Relaxed structures: Ta2Nb3N5

One point defect at a time was put into Ta2Nb3N5: Nb vacancy (site 1 of 2); Nb vacancy (site 2 of 2); B interstitial. The perfect cell has 40 atoms. Its lattice was held, and the atoms relaxed.

Ta2Nb3N5 (P-6m2), relaxed in PBEsol (VASP):
{"group": "P-6m2", "cell": {"a": 2.931, "c": 14.318}, "sites": [["N", "1b", 0, 0, 0.5], ["N", "2g", 0, 0, 0.1005], ["N", "2g", 0, 0, 0.2996], ["Nb", "1c", "1/3", "2/3", 0], ["Nb", "2h", "1/3", "2/3", 0.4002], ["Ta", "2h", "1/3", "2/3", 0.2001]]}

A neutral Nb vacancy (site 1 of 2) in Ta2Nb3N5 (P-6m2), 40-atom cell, relaxed in PBEsol (VASP):
{"group": "P-6m2", "cell": {"a": 5.861, "c": 14.318}, "sites": [["N", "1d", "1/3", "2/3", 0.5], ["N", "2h", "1/3", "2/3", 0.0982], ["N", "2h", "1/3", "2/3", 0.2997], ["N", "3k", 0.3319, 0.1659, 0.5], ["N", "6n", 0.3312, 0.1656, 0.2975], ["N", "6n", 0.3504, 0.1752, 0.1016], ["Nb", "2g", 0, 0, 0.3981], ["Nb", "3j", 0.5049, 0.0097, 0], ["Nb", "6n", 0.0001, 0.5001, 0.3994], ["Ta", "2g", 0, 0, 0.1893], ["Ta", "6n", 0.5013, 0.0027, 0.199]]}

A neutral Nb vacancy (site 2 of 2) in Ta2Nb3N5 (P-6m2), 40-atom cell, relaxed in PBEsol (VASP):
{"group": "P3m1", "cell": {"a": 5.861, "c": 14.318}, "sites": [["N", "1b", "1/3", "2/3", 0.1005], ["N", "1b", "1/3", "2/3", 0.302], ["N", "1b", "1/3", "2/3", 0.4975], ["N", "1b", "1/3", "2/3", 0.7004], ["N", "1b", "1/3", "2/3", 0.8995], ["N", "3d", 0.3312, 0.1656, 0.1026], ["N", "3d", 0.332, 0.166, 0.6983], ["N", "3d", 0.332, 0.166, 0.8995], ["N", "3d", 0.3506, 0.1753, 0.2986], ["N", "3d", 0.351, 0.1755, 0.501], ["Nb", "1a", 0, 0, 0.002], ["Nb", "1a", 0, 0, 0.5891], ["Nb", "3d", 0.0001, 0.5001, 0.0008], ["Nb", "3d", 0.5015, 0.0031, 0.5985], ["Nb", "3d", 0.5047, 0.0094, 0.4003], ["Ta", "1a", 0, 0, 0.211], ["Ta", "1a", 0, 0, 0.7978], ["Ta", "3d", 0.0002, 0.5001, 0.7991], ["Ta", "3d", 0.5013, 0.0027, 0.2012]]}

A neutral B interstitial in Ta2Nb3N5 (P-6m2), 40-atom cell, relaxed in PBEsol (VASP):
{"group": "P3m1", "cell": {"a": 5.861, "c": 14.318}, "sites": [["B", "1c", "2/3", "1/3", 0.6981], ["N", "1b", "1/3", "2/3", 0.1001], ["N", "1b", "1/3", "2/3", 0.2974], ["N", "1b", "1/3", "2/3", 0.4945], ["N", "1b", "1/3", "2/3", 0.7002], ["N", "1b", "1/3", "2/3", 0.902], ["N", "3d", 0.3325, 0.1662, 0.8998], ["N", "3d", 0.3326, 0.1663, 0.4968], ["N", "3d", 0.3328, 0.1664, 0.0998], ["N", "3d", 0.3328, 0.1664, 0.2978], ["N", "3d", 0.3451, 0.1725, 0.6994], ["Nb", "1a", 0, 0, 0.3979], ["Nb", "1a", 0, 0, 0.597], ["Nb", "1a", 0, 0, 0], ["Nb", "3d", 0.0119, 0.506, 0.5945], ["Nb", "3d", 0.5002, 0.0004, 0.3973], ["Nb", "3d", 0.5002, 0.0005, 0.0007], ["Ta", "1a", 0, 0, 0.199], ["Ta", "1a", 0, 0, 0.8001], ["Ta", "3d", 0.0107, 0.5054, 0.803], ["Ta", "3d", 0.5, 0, 0.199]]}
